Relaxed structures: HfSi2

In HfSi2, one Hf atom in 10 was replaced by Ca, Ag or In. All runs used one cell of 30 atoms, in which the atoms and the lattice relaxed.

HfSi2 (C2/c), relaxed in r2SCAN+rVV10+SOC:
{"group": "C2/c", "cell": {"a": 3.649, "b": 14.515, "c": 3.634, "beta": 90.01}, "sites": [["Hf", "4e", 0, 0.1055, 0.25], ["Si", "4e", 0, 0.2503, 0.75], ["Si", "4e", 0, 0.4463, 0.25]]}

HfSi2 (C2/c), relaxed in HSEsol:
{"group": "C2/c", "cell": {"a": 3.642, "b": 14.42, "c": 3.621, "beta": 90.02}, "sites": [["Hf", "4e", 0, 0.1053, 0.75], ["Si", "4e", 0, 0.2503, 0.25], ["Si", "4e", 0, 0.4455, 0.75]]}

Ca substituting for Hf in HfSi2 (C2/c), 1 in 10, relaxed in r2SCAN:
30
Lattice="-3.6771 0 -7.2865 7.3562 0 -3.6443 -1.8385 -7.4036 -3.6432" pbc="T T T"
Si -0.031 -6.671 -11.876
Si 1.842 -3.656 -11.862
Ca 1.84 -5.861 -10.02
Hf -1.834 -5.827 -10.038
Si -0.024 -3.67 -10.032
Si 3.704 -3.67 -10.007
Si 1.84 -0.814 -10.02
Si -3.634 -6.662 -8.217
Si -0.042 -6.662 -8.178
Si 3.711 -6.671 -8.163
Si -1.838 -3.689 -8.198
Si 1.838 -3.656 -8.177
Hf -3.658 -1.572 -8.189
Hf -0.018 -1.572 -8.206
Hf 3.688 -1.558 -8.2
Hf -1.842 -5.827 -6.357
Hf 1.826 -5.83 -6.398
Hf 5.531 -5.83 -6.355
Si -0.009 -3.704 -6.377
Si 3.679 -3.69 -6.376
Si -1.819 -0.783 -6.381
Si 1.811 -0.773 -6.38
Si 5.546 -0.773 -6.372
Si 0.001 -6.634 -4.554
Si 1.836 -3.683 -4.563
Hf 0.001 -1.588 -4.554
Hf 3.669 -1.558 -4.553
Si -1.835 -3.683 -4.545
Si 0.01 -3.704 -2.732
Si 1.82 -0.783 -2.728

Ca substituting for Hf in HfSi2 (C2/c), 1 in 10, relaxed in PBEsol:
30
Lattice="-3.6741 0 -7.2732 7.3462 0 -3.6356 -1.8371 -7.2515 -3.6366" pbc="T T T"
Si -0.027 -6.487 -11.847
Si 1.839 -3.591 -11.835
Ca 1.836 -5.764 -10
Hf -1.833 -5.726 -10.018
Si -0.023 -3.602 -10.012
Si 3.694 -3.602 -9.987
Si 1.836 -0.82 -10
Si -3.637 -6.483 -8.198
Si -0.038 -6.483 -8.166
Si 3.698 -6.487 -8.153
Si -1.838 -3.615 -8.182
Si 1.832 -3.591 -8.164
Hf -3.658 -1.521 -8.174
Hf -0.017 -1.521 -8.191
Hf 3.68 -1.511 -8.183
Hf 1.823 -5.728 -6.382
Si -0.009 -3.628 -6.365
Si 3.673 -3.617 -6.363
Si -1.82 -0.801 -6.366
Si 1.81 -0.791 -6.368
Si 5.535 -0.791 -6.358
Hf -1.842 -5.726 -6.346
Hf 5.522 -5.728 -6.345
Si 1.832 -3.609 -4.556
Si -0.001 -6.466 -4.546
Si -1.833 -3.609 -4.535
Hf -0.001 -1.535 -4.546
Hf 3.665 -1.511 -4.543
Si 0.008 -3.628 -2.726
Si 1.819 -0.801 -2.725

Ca substituting for Hf in HfSi2 (C2/c), 1 in 10, relaxed in HSE06:
30
Lattice="-3.6837 0 -7.2757 7.3705 0 -3.6394 -1.8418 -7.3915 -3.6379" pbc="T T T"
Si -0.026 -6.648 -11.858
Si 1.847 -3.653 -11.842
Ca 1.844 -5.856 -10.005
Hf -1.836 -5.818 -10.024
Si -0.02 -3.67 -10.018
Si 3.709 -3.67 -9.993
Si 1.844 -0.819 -10.005
Si -3.643 -6.637 -8.204
Si -0.039 -6.637 -8.167
Si 3.715 -6.648 -8.153
Si -1.841 -3.682 -8.186
Si 1.842 -3.653 -8.169
Hf -3.665 -1.571 -8.178
Hf -0.017 -1.571 -8.194
Hf 3.695 -1.556 -8.189
Hf 1.83 -5.82 -6.39
Si -0.009 -3.699 -6.367
Si 3.686 -3.685 -6.367
Si -1.822 -0.791 -6.37
Si 1.817 -0.778 -6.371
Si 5.556 -0.778 -6.364
Hf -1.846 -5.818 -6.347
Hf 5.543 -5.82 -6.345
Si 1.839 -3.675 -4.558
Si 0.001 -6.615 -4.548
Si -1.838 -3.675 -4.537
Hf 0.001 -1.584 -4.548
Hf 3.677 -1.556 -4.546
Si 0.01 -3.699 -2.728
Si 1.824 -0.791 -2.725

Ag substituting for Hf in HfSi2 (C2/c), 1 in 10, relaxed in r2SCAN:
30
Lattice="-3.663 0 -7.2838 7.3172 0 -3.6375 -1.8315 -7.3833 -3.6419" pbc="T T T"
Si 1.837 -3.633 -11.933
Si 0.054 -6.642 -11.799
Hf -1.841 -5.863 -10.006
Ag 1.825 -5.308 -10.012
Si -0.113 -3.635 -10.025
Si 3.763 -3.635 -9.999
Si 1.825 -0.774 -10.012
Si -3.72 -6.63 -8.159
Si 0.052 -6.63 -8.228
Si 3.596 -6.642 -8.225
Si -1.834 -3.715 -8.193
Hf -3.647 -1.592 -8.189
Hf -0.02 -1.592 -8.197
Hf 3.662 -1.596 -8.207
Si 1.813 -3.633 -8.091
Hf -1.827 -5.863 -6.38
Hf 1.835 -5.859 -6.364
Hf 5.477 -5.859 -6.376
Si -0.021 -3.733 -6.37
Si 3.656 -3.727 -6.37
Si -1.82 -0.786 -6.36
Si 1.834 -0.807 -6.369
Si 5.479 -0.807 -6.371
Si -0.002 -6.638 -4.551
Si 1.819 -3.715 -4.566
Hf -0.002 -1.608 -4.551
Si -1.824 -3.715 -4.536
Hf 3.651 -1.596 -4.533
Si 0.017 -3.733 -2.733
Si 1.816 -0.786 -2.743

Ag substituting for Hf in HfSi2 (C2/c), 1 in 10, relaxed in PBEsol:
30
Lattice="-3.6531 0 -7.2818 7.3014 0 -3.6384 -1.8266 -7.2283 -3.6409" pbc="T T T"
Si 1.836 -3.572 -11.919
Si 0.059 -6.453 -11.79
Hf -1.835 -5.752 -10.007
Ag 1.823 -5.282 -10.011
Si -0.098 -3.565 -10.022
Si 3.744 -3.565 -10
Si 1.823 -0.775 -10.011
Si -3.708 -6.45 -8.157
Si 0.053 -6.45 -8.225
Si 3.587 -6.453 -8.231
Si -1.828 -3.636 -8.191
Hf -3.645 -1.541 -8.187
Hf -0.011 -1.541 -8.196
Hf 3.652 -1.546 -8.207
Si 1.81 -3.572 -8.102
Hf -1.82 -5.752 -6.376
Hf 1.832 -5.748 -6.358
Hf 5.467 -5.748 -6.381
Si -0.019 -3.648 -6.368
Si 3.649 -3.644 -6.37
Si -1.819 -0.806 -6.36
Si 1.835 -0.82 -6.367
Si 5.464 -0.82 -6.372
Si -0.001 -6.469 -4.551
Si 1.814 -3.635 -4.569
Hf -0.001 -1.547 -4.551
Si -1.816 -3.635 -4.532
Hf 3.647 -1.546 -4.532
Si 0.017 -3.648 -2.733
Si 1.816 -0.806 -2.741

Ag substituting for Hf in HfSi2 (C2/c), 1 in 10, relaxed in HSE06:
30
Lattice="-3.6717 0 -7.2769 7.3332 0 -3.6334 -1.8358 -7.3692 -3.6385" pbc="T T T"
Si 1.84 -3.629 -11.912
Si 0.051 -6.614 -11.789
Hf -1.846 -5.849 -9.997
Ag 1.828 -5.353 -10.002
Si -0.106 -3.637 -10.016
Si 3.762 -3.637 -9.988
Si 1.828 -0.779 -10.002
Si -3.727 -6.604 -8.152
Si 0.05 -6.604 -8.218
Si 3.605 -6.614 -8.215
Si -1.838 -3.704 -8.185
Hf -3.657 -1.588 -8.181
Hf -0.02 -1.588 -8.19
Hf 3.669 -1.59 -8.2
Si 1.816 -3.629 -8.092
Hf -1.83 -5.849 -6.374
Hf 1.839 -5.845 -6.36
Hf 5.49 -5.845 -6.367
Si -0.024 -3.724 -6.364
Si 3.664 -3.716 -6.364
Si -1.826 -0.796 -6.355
Si 1.839 -0.808 -6.363
Si 5.489 -0.808 -6.364
Si 1.823 -3.703 -4.564
Si -0.003 -6.614 -4.547
Si -1.828 -3.703 -4.53
Hf -0.003 -1.6 -4.547
Hf 3.659 -1.59 -4.527
Si 0.019 -3.724 -2.73
Si 1.821 -0.796 -2.738

In substituting for Hf in HfSi2 (C2/c), 1 in 10, relaxed in r2SCAN:
30
Lattice="-3.6728 0 -7.2755 7.3521 0 -3.6411 -1.8364 -7.451 -3.6378" pbc="T T T"
Si 1.853 -3.627 -11.937
Si 0.015 -6.732 -11.815
Hf -1.844 -5.878 -10.01
In 1.841 -5.557 -10.006
Si -0.113 -3.65 -10.019
Si 3.795 -3.65 -9.994
Si 1.841 -0.796 -10.006
Si -3.672 -6.732 -8.174
Si 0.003 -6.732 -8.198
Si 3.667 -6.732 -8.198
Si -1.835 -3.731 -8.186
Hf -3.654 -1.601 -8.176
Hf -0.015 -1.601 -8.195
Hf 3.692 -1.607 -8.201
Si 1.83 -3.627 -8.075
Hf -1.826 -5.878 -6.362
Hf 1.836 -5.882 -6.384
Hf 5.52 -5.882 -6.353
Si -0.024 -3.753 -6.363
Si 3.678 -3.747 -6.369
Si -1.815 -0.796 -6.369
Si 1.837 -0.825 -6.369
Si 5.519 -0.825 -6.368
Si 1.826 -3.73 -4.574
Si 0.002 -6.686 -4.548
Si -1.823 -3.73 -4.522
Hf 0.002 -1.622 -4.548
Hf 3.663 -1.607 -4.536
Si 0.027 -3.753 -2.733
Si 1.818 -0.796 -2.727

In substituting for Hf in HfSi2 (C2/c), 1 in 10, relaxed in PBEsol:
30
Lattice="-3.6799 0 -7.2978 7.3635 0 -3.6508 -1.8399 -7.243 -3.6489" pbc="T T T"
Si 1.853 -3.552 -11.955
Si -0.002 -6.484 -11.865
Hf -1.846 -5.731 -10.052
Si -0.102 -3.567 -10.052
In 1.843 -5.54 -10.036
Si 3.787 -3.567 -10.02
Si 1.843 -0.798 -10.036
Si -3.658 -6.493 -8.214
Si -0.021 -6.493 -8.207
Si 3.688 -6.484 -8.207
Si -1.839 -3.625 -8.211
Hf -3.673 -1.532 -8.196
Hf -0.005 -1.532 -8.225
Hf 3.691 -1.532 -8.224
Si 1.832 -3.552 -8.117
Hf -1.832 -5.731 -6.369
Hf 1.827 -5.736 -6.401
Hf 5.538 -5.736 -6.373
Si -0.026 -3.635 -6.379
Si 3.683 -3.638 -6.387
Si -1.823 -0.817 -6.39
Si 1.835 -0.825 -6.39
Si 5.53 -0.825 -6.384
Si 0.001 -6.471 -4.562
Si 1.825 -3.616 -4.593
Hf 0.001 -1.534 -4.562
Hf 3.674 -1.532 -4.551
Si -1.823 -3.616 -4.53
Si 0.027 -3.635 -2.744
Si 1.825 -0.817 -2.733

In substituting for Hf in HfSi2 (C2/c), 1 in 10, relaxed in r2SCAN+rVV10+SOC:
30
Lattice="-3.665 0 -7.2675 7.3363 0 -3.6369 -1.8325 -7.4029 -3.6338" pbc="T T T"
Si 1.849 -3.608 -11.918
Si 0.013 -6.679 -11.804
Hf -1.839 -5.844 -10
In 1.837 -5.545 -9.995
Si -0.108 -3.629 -10.007
Si 3.782 -3.629 -9.983
Si 1.837 -0.795 -9.995
Si -3.662 -6.681 -8.168
Si 0 -6.681 -8.186
Si 3.662 -6.679 -8.187
Si -1.831 -3.707 -8.177
Hf -3.649 -1.584 -8.167
Hf -0.013 -1.584 -8.186
Hf 3.683 -1.591 -8.193
Si 1.826 -3.608 -8.072
Hf -1.823 -5.844 -6.353
Hf 1.83 -5.848 -6.377
Si -0.024 -3.727 -6.355
Si 3.67 -3.722 -6.361
Si -1.812 -0.797 -6.362
Si 1.834 -0.822 -6.363
Si 5.506 -0.822 -6.36
Hf 5.509 -5.848 -6.346
Si 1.822 -3.705 -4.569
Si 0.002 -6.638 -4.543
Si -1.819 -3.705 -4.517
Hf 0.002 -1.603 -4.543
Hf 3.656 -1.591 -4.53
Si 0.027 -3.727 -2.731
Si 1.815 -0.797 -2.724

In substituting for Hf in HfSi2 (C2/c), 1 in 10, relaxed in HSE06:
30
Lattice="-3.6841 0 -7.2716 7.377 0 -3.6402 -1.8421 -7.4212 -3.6358" pbc="T T T"
Si 1.861 -3.62 -11.926
Si 0.014 -6.688 -11.814
Hf -1.848 -5.855 -10.008
In 1.849 -5.566 -10.002
Si -0.107 -3.647 -10.014
Si 3.804 -3.647 -9.989
Si 1.849 -0.803 -10.002
Si -3.679 -6.689 -8.174
Si -0.001 -6.689 -8.19
Si 3.684 -6.688 -8.19
Si -1.84 -3.713 -8.182
Hf -3.668 -1.593 -8.172
Hf -0.012 -1.593 -8.191
Hf 3.704 -1.597 -8.199
Si 1.837 -3.62 -8.078
Hf -1.832 -5.855 -6.355
Hf 1.84 -5.858 -6.385
Si -0.026 -3.737 -6.359
Si 3.691 -3.731 -6.366
Si -1.822 -0.807 -6.366
Si 1.846 -0.823 -6.367
Si 5.535 -0.823 -6.365
Hf 5.542 -5.858 -6.347
Si 1.832 -3.71 -4.575
Si 0.002 -6.65 -4.546
Si -1.827 -3.71 -4.516
Hf 0.002 -1.607 -4.546
Hf 3.678 -1.597 -4.533
Si 0.03 -3.737 -2.733
Si 1.826 -0.807 -2.726

In substituting for Hf in HfSi2 (C2/c), 1 in 10, relaxed in HSEsol:
30
Lattice="-3.6625 0 -7.2475 7.3342 0 -3.6284 -1.8313 -7.3202 -3.6238" pbc="T T T"
Si 1.85 -3.579 -11.878
Si 0.008 -6.58 -11.779
Hf -1.835 -5.781 -9.978
In 1.838 -5.532 -9.969
Si -0.099 -3.602 -9.981
Si 3.776 -3.602 -9.957
Si 1.838 -0.797 -9.969
Si -3.648 -6.586 -8.153
Si -0.01 -6.586 -8.156
Si 3.669 -6.58 -8.158
Si -1.829 -3.662 -8.155
Hf -0.006 -1.562 -8.166
Hf 3.681 -1.566 -8.173
Si 1.826 -3.579 -8.059
Hf -3.652 -1.562 -8.143
Hf 1.826 -5.786 -6.363
Hf -1.823 -5.781 -6.331
Hf 5.513 -5.786 -6.327
Si -0.025 -3.682 -6.337
Si 3.669 -3.679 -6.345
Si -1.811 -0.808 -6.347
Si 1.836 -0.816 -6.346
Si 5.503 -0.816 -6.344
Si 1.82 -3.658 -4.562
Si 0.002 -6.552 -4.531
Si -1.816 -3.658 -4.5
Hf 0.002 -1.571 -4.531
Hf 3.658 -1.566 -4.517
Si 0.029 -3.682 -2.725
Si 1.816 -0.808 -2.715
